Relaxed structures: Pb2HfZrO6

Biaxial strain was applied to Pb2HfZrO6 in the (11-20) plane. Positive strain is tensile. The atoms and the rest of the lattice relaxed, so that the only stress is the imposed one.

Pb2HfZrO6 (R3m), -1.2% biaxial strain in the (11-20) plane, relaxed in PBE (VASP):
{"group": "Cm", "cell": {"a": 10.107, "b": 5.96, "c": 5.905, "beta": 124.79}, "sites": [["Hf", "2a", 0.0095, 0.5, 0.5323], ["O", "2a", 0.2523, 0.5, 0.7367], ["O", "2a", 0.2545, 0, 0.238], ["O", "4b", 0.4919, 0.2603, 0.7362], ["O", "4b", 0.4931, 0.2369, 0.2395], ["Pb", "2a", 0.2856, 0.5, 0.3562], ["Pb", "2a", 0.2856, 0, 0.8538], ["Zr", "2a", 0.0103, 0, 0.0349]]}

Pb2HfZrO6 (R3m), +1.2% biaxial strain in the (11-20) plane, relaxed in PBE (VASP):
{"group": "Cm", "cell": {"a": 10.353, "b": 5.854, "c": 6.049, "beta": 124.79}, "sites": [["Hf", "2a", 0.0115, 0.5, 0.5305], ["O", "2a", 0.2506, 0.5, 0.7329], ["O", "2a", 0.2533, 0, 0.2367], ["O", "4b", 0.4911, 0.2388, 0.2362], ["O", "4b", 0.4915, 0.2594, 0.7335], ["Pb", "2a", 0.2866, 0, 0.8638], ["Pb", "2a", 0.2882, 0.5, 0.3666], ["Zr", "2a", 0.0124, 0, 0.0334]]}

Pb2HfZrO6 (R3m), +2.4% biaxial strain in the (11-20) plane, relaxed in PBE (VASP):
{"group": "Cm", "cell": {"a": 10.476, "b": 5.804, "c": 6.12, "beta": 124.79}, "sites": [["Hf", "2a", 0.0127, 0.5, 0.5301], ["O", "2a", 0.2493, 0.5, 0.7306], ["O", "2a", 0.2523, 0, 0.235], ["O", "4b", 0.4905, 0.2395, 0.2345], ["O", "4b", 0.4912, 0.2589, 0.732], ["Pb", "2a", 0.2871, 0, 0.8691], ["Pb", "2a", 0.2892, 0.5, 0.3722], ["Zr", "2a", 0.0138, 0, 0.0334]]}

Pb2HfZrO6 (R3m), +2.4% biaxial strain in the (11-20) plane, other dimensions held, relaxed in PBE (VASP):
{"group": "Cm", "cell": {"a": 10.476, "b": 5.906, "c": 6.12, "beta": 124.79}, "sites": [["Hf", "2a", 0.0119, 0.5, 0.5311], ["O", "2a", 0.2488, 0.5, 0.7296], ["O", "2a", 0.2516, 0, 0.2335], ["O", "4b", 0.4905, 0.2393, 0.2333], ["O", "4b", 0.4909, 0.2587, 0.7305], ["Pb", "2a", 0.2889, 0, 0.8719], ["Pb", "2a", 0.2908, 0.5, 0.3751], ["Zr", "2a", 0.0131, 0, 0.0345]]}
